Tetragonal MgNi2Al from first principles

This crystal was derived from MgPt2Al (P4/mmm) by replacing Pt by Ni.

Our DFT code relaxed the cell in r2SCAN, with our DFT code's soft PAW datasets, plane waves to 500 eV, Gaussian smearing of 0.1 eV. A copy was also relaxed with the hybrid HSE06 (our DFT code).

Computing times, on virtual CPUs of a shared AMD EPYC server
Method | k-points | One run
r2SCAN (our DFT code) | 12×12×5 | 18 s on 1 CPU
mBEEF (VASP) | 12×12×5 | not given
r2SCAN+rVV10 (our DFT code) | 12×12×5 | 11 s on 1 CPU
HISS (our DFT code) | 10×10×4 | 30 s on 2 CPUs
HSE06 (our DFT code) | 10×10×4 | 31 s on 2 CPUs
PBEsol+DMFT (w2dynamics) | 20×20×10 | not given
One run is the wall time to compute the 4-atom cell from scratch, at fixed geometry with those k-points, plus any analysis of its bands, orbitals and charges, which differs between methods. DMFT's k-points and times are for primitive cells, which can have fewer atoms, and one run covers its bands and all the iterations of its loop.

The properties listed below are for a state with no moment on Ni. The plasma energy is the unscreened one, from the bands' slopes on the Fermi surface, which was sampled on a fine grid of its own, and not on the k-mesh. It is not the plasmon's energy, which is shifted by transitions between bands. Among metals that have been measured, Drude fits to optical data mostly come within 10% of such values for simple and noble metals. They are up to about 40% lower for transition metals and their compounds, and lower still for strongly correlated ones. The mean over directions is a root mean square. The resistivity is only the part that phonons cause in a perfect, ordered crystal, by the Boltzmann equation with harmonic phonons and no thermal expansion. In tests, half of 74 compounds measured 1.1 to 2 times r2SCAN's value, or 1.2 to 2.1 times PBEsol's, in part from their defects. A quarter measured more, carbides often several times as much, and a few about a third less than was computed. The mean over directions is the inverse of the mean conductivity, and is near a polycrystal's value. HSE06 tends to make a metal's bands too wide and its moments too large, so a GGA is often nearer to measurement.

data_MgNi2Al
_symmetry_space_group_name_H-M 'P4/mmm'
_symmetry_Int_Tables_number 123
_cell_length_a 2.86
_cell_length_b 2.86
_cell_length_c 6.226
_cell_angle_alpha 90
_cell_angle_beta 90
_cell_angle_gamma 90
loop_
_atom_site_label
_atom_site_fract_x
_atom_site_fract_y
_atom_site_fract_z
Mg1 0 0 0
Al1 0 0 0.5
Ni1 0.5 0.5 0.2773

Property | Method and value
Formation energy (eV/atom) | r2SCAN gives −0.415, HSE06 gives −0.468
Volume per atom (Å³) | r2SCAN gives 12.73, HSE06 gives 12.77
Resistivity from phonons at 300 K (mean over directions), in μΩ cm | r2SCAN gives 6.68
Drude plasma energy (mean over directions), in eV | r2SCAN gives 6.23

It has no band gap in r2SCAN, and the states at the Fermi level are mainly Ni d. It has none in HISS or HSE06 either. The force field EAM has no result, as it relaxes the crystal to another structure. Dynamical mean-field theory (PBEsol+DMFT in w2dynamics; U = 8.5 eV and J = 0.93 eV on Ni d) describes the paramagnet at 600 K. Such results depend on U and J. The paramagnet is a Fermi liquid. It has a mass enhancement of 1.2 and no large unscreened d moment.

At 0 K, r2SCAN finds no imaginary vibration in a supercell of 200 atoms.